Relaxed structures: SnGe4SeTe4

In SnGe4SeTe4, one Te atom in 12 (site 1 of 4) was replaced by P, Sb or Bi. All runs used one cell of 30 atoms, in which the atoms and the lattice relaxed.

SnGe4SeTe4 (Cm), relaxed in PBEsol (GPAW):
{"group": "Cm", "cell": {"a": 7.218, "b": 4.165, "c": 17.496, "beta": 98.13}, "sites": [["Ge", "2a", 0.1992, 0, 0.5939], ["Ge", "2a", 0.2995, 0.5, 0.3944], ["Ge", "2a", 0.3995, 0, 0.1955], ["Ge", "2a", 0.4992, 0.5, 0.9967], ["Se", "2a", 0.3974, 0.5, 0.6959], ["Sn", "2a", 0.0949, 0.5, 0.7833], ["Te", "2a", 0.0013, 0.5, 0.5062], ["Te", "2a", 0.1017, 0, 0.3067], ["Te", "2a", 0.2018, 0.5, 0.1077], ["Te", "2a", 0.302, 0, 0.9093]]}

SnGe4SeTe4 (Cm), relaxed in r2SCAN (VASP):
{"group": "Cm", "cell": {"a": 7.259, "b": 4.198, "c": 18.536, "beta": 97.54}, "sites": [["Ge", "2a", 0.003, 0, 0.0074], ["Ge", "2a", 0.1033, 0.5, 0.8091], ["Ge", "2a", 0.2036, 0, 0.6107], ["Ge", "2a", 0.304, 0.5, 0.4114], ["Se", "2a", 0.0986, 0, 0.2973], ["Sn", "2a", 0.4061, 0, 0.2194], ["Te", "2a", 0.1956, 0.5, 0.0864], ["Te", "2a", 0.296, 0, 0.8882], ["Te", "2a", 0.3964, 0.5, 0.6898], ["Te", "2a", 0.4969, 0, 0.4907]]}

P substituting for Te (site 1 of 4) in SnGe4SeTe4 (Cm), 1 in 12, relaxed in PBEsol (GPAW):
30
Lattice="-6.1355 -3.5423 -0.0351 6.1802 -3.6199 0.0175 2.1219 1.2251 17.1802" pbc="T T T"
Ge -2.028 -3.563 0.014
Ge 2.073 -3.595 0.04
Ge 0.005 -0.001 0.031
Te -4.074 -2.363 1.565
Te 0.022 -2.373 1.583
Te 4.119 -2.414 1.592
Sn 0.042 -4.768 3.716
Sn -2.028 -1.17 3.773
Sn 2.078 -1.197 3.791
Se -1.988 -3.562 5.264
Se 2.07 -3.597 5.291
Se 6.207 -3.586 5.299
Ge 1.884 -5.816 7.131
Ge 0.055 -2.649 7.131
Ge 4.386 -2.26 7.154
P 0.064 -4.755 8.534
Te -2.01 -1.16 8.473
Te 2.096 -1.186 8.49
Ge -1.868 -3.608 10.234
Ge 2.017 -3.627 10.245
Ge 6.226 -3.46 10.269
Te -3.998 -2.353 11.829
Te 0.068 -2.312 11.847
Te 4.132 -2.406 11.863
Ge 0.096 -4.737 13.673
Ge 2.12 -1.169 13.747
Ge -1.983 -1.148 13.729
Te 2.136 -3.559 15.301
Te 6.246 -3.572 15.318
Te -1.956 -3.535 15.283

Sb substituting for Te (site 1 of 4) in SnGe4SeTe4 (Cm), 1 in 12, relaxed in PBEsol (GPAW):
30
Lattice="-6.17 -3.5623 -0.0306 6.2084 -3.6288 0.0153 2.1238 1.2262 17.304" pbc="T T T"
Ge -2.045 -3.584 0.028
Ge 2.082 -3.607 0.043
Ge 0 -0.002 0.043
Te -4.106 -2.374 1.56
Te 0.017 -2.391 1.576
Te 4.14 -2.419 1.595
Sn 0.041 -4.785 3.732
Sn -2.041 -1.181 3.742
Sn 2.083 -1.199 3.757
Se -2.013 -3.584 5.244
Se 2.091 -3.601 5.263
Se 6.224 -3.602 5.275
Ge 2.072 -5.952 7.061
Ge 0.046 -2.443 7.061
Ge 4.217 -2.374 7.073
Te -2.027 -1.171 8.545
Sb 0.055 -4.777 8.594
Te 2.098 -1.192 8.56
Ge -1.93 -3.602 10.401
Ge 2.067 -3.615 10.417
Ge 6.25 -3.521 10.432
Te 0.062 -2.365 12
Te 4.178 -2.397 12.016
Te -4.061 -2.348 11.985
Ge 0.085 -4.759 13.822
Ge -2 -1.162 13.884
Ge 2.119 -1.173 13.9
Te -1.982 -3.554 15.423
Te 2.138 -3.574 15.431
Te 6.266 -3.59 15.453

Bi substituting for Te (site 1 of 4) in SnGe4SeTe4 (Cm), 1 in 12, relaxed in PBEsol (GPAW) (doubtful):
30
Lattice="-6.1893 -3.5734 -0.0337 6.2258 -3.6366 0.0169 2.1373 1.2339 17.3463" pbc="T T T"
Ge -2.051 -3.595 0.034
Ge 2.09 -3.614 0.044
Ge 6.225 -3.636 0.067
Te -4.122 -2.38 1.552
Te 0.016 -2.401 1.569
Te 4.154 -2.422 1.593
Sn 0.039 -4.798 3.739
Sn -2.049 -1.187 3.729
Sn 2.086 -1.203 3.745
Se -2.032 -3.594 5.227
Se 2.103 -3.607 5.25
Se 6.236 -3.621 5.261
Ge 2.137 -5.992 7.05
Ge 0.055 -2.385 7.05
Ge 4.188 -2.403 7.058
Bi 0.062 -4.785 8.608
Te -2.027 -1.17 8.554
Te 2.111 -1.192 8.571
Ge -1.969 -3.589 10.463
Ge 2.111 -3.602 10.48
Ge 6.272 -3.568 10.496
Te 2.148 -5.987 12.046
Te 0.064 -2.378 12.046
Te 4.203 -2.394 12.066
Ge 0.088 -4.77 13.888
Ge -1.999 -1.161 13.931
Ge 2.133 -1.172 13.948
Te -1.985 -3.56 15.463
Te 2.149 -3.58 15.472
Te 6.289 -3.597 15.497

Bi substituting for Te (site 1 of 4) in SnGe4SeTe4 (Cm), 1 in 12, relaxed in r2SCAN (VASP):
30
Lattice="-6.2384 -3.6018 -0.0133 6.276 -3.6668 0.0067 2.1076 1.2168 18.2648" pbc="T T T"
Ge 6.273 -3.666 0.123
Ge -2.068 -3.627 0.11
Ge 2.107 -3.643 0.111
Te -4.151 -2.398 1.562
Te 0.02 -2.418 1.568
Te 4.193 -2.439 1.578
Sn 0.035 -4.84 3.965
Sn -2.075 -1.199 3.973
Sn 2.095 -1.219 3.979
Se -2.046 -3.622 5.384
Se 2.112 -3.641 5.405
Se 6.288 -3.65 5.397
Ge 2.124 -6.057 7.553
Ge 0.026 -2.423 7.553
Ge 4.195 -2.438 7.56
Te 4.21 -4.859 8.978
Te 2.106 -1.215 8.978
Bi 0.042 -4.836 9.074
Ge -2.004 -3.653 11.131
Ge 2.066 -3.668 11.141
Ge 6.282 -3.597 11.145
Te 2.134 -6.055 12.633
Te 0.032 -2.415 12.633
Te 4.207 -2.432 12.64
Ge 0.047 -4.833 14.711
Ge -2.062 -1.195 14.758
Ge 2.106 -1.209 14.765
Te -2.036 -3.612 16.213
Te 2.128 -3.631 16.219
Te 6.301 -3.646 16.227
